Relaxed structures: LiMn2O3

In LiMn2O3, every Mn atom was replaced by Co or Zn. Each began in the structure of LiMn2O3, and the atoms and the lattice relaxed within its symmetry.

LiZn2O3 (C2/c), held on the lattice of LiMn2O3, relaxed in PBEsol:
{"group": "C2/c", "cell": {"a": 5.344, "b": 8.527, "c": 9.789, "beta": 95.43}, "sites": [["Li", "4e", 0, 0.2517, 0.25], ["Li", "4e", 0, 0.4208, 0.75], ["O", "8f", 0.1234, 0.245, 0.6211], ["O", "8f", 0.1256, 0.0784, 0.1245], ["O", "8f", 0.1351, 0.4151, 0.1196], ["Zn", "4c", 0.25, 0.25, 0], ["Zn", "4e", 0, 0.0834, 0.75], ["Zn", "8f", 0.2466, 0.4161, 0.5017]]}
